HfTaNbN3 (Imm2)

The starting structure is that of NbN (Fm-3m), with 1/3 of the Nb replaced by Hf and 1/3 of the Nb replaced by Ta in one ordered arrangement.

PBEsol: plane-wave DFT (VASP), gave the structure
PET-OMat-S: machine-learned potential, relaxed for itself

Computing times, on virtual CPUs of a shared server
Method | k-points | One run
PBEsol (VASP) | 12×12×12 | 6.4 min on 1 CPU
PET-OMat-S | n/a | under 1 s on 1 CPU
One run is the wall time to compute the 6-atom cell from scratch, at fixed geometry with those k-points, plus any analysis of its bands, orbitals and charges, which differs between methods.

A machine-learned potential finds that this structure, once disturbed, distorts and gains at least 24 meV per atom. The density of states is a broadened average over interpolated bands, and can be 20% or more from the value at the Fermi level itself. The k-mesh alone can make changes of about 3% in the density of states, so its trend here is hardly resolved.

The crystal is orthorhombic (Imm2). Its primitive cell in POSCAR format:
HfTaNbN3
1.0
-3.1082 0 0
0 4.3941 0
1.5541 -2.197 -4.7484
N Nb Hf Ta
3 1 1 1
Direct
0.9941 0.9941 0.9881
0.6622 0.6622 0.3244
0.3417 0.3417 0.6834
0.6766 0.1766 0.3532
0.0034 0.5034 0.0067
0.322 0.822 0.644

Formation energy (eV/atom): PBEsol gives −1.451, PET-OMat-S gives −1.263
Volume per atom (Å³): PBEsol gives 10.81, PET-OMat-S gives 11.21
Density of states at E_F (states/eV per atom): PBEsol gives 0.33

It has no band gap in PBEsol, and the states at the Fermi level are mainly Nb d and Ta d.

At 0 K, PET-OMat-S finds it unstable, with imaginary vibration at the zone centre (down to 88i cm⁻¹).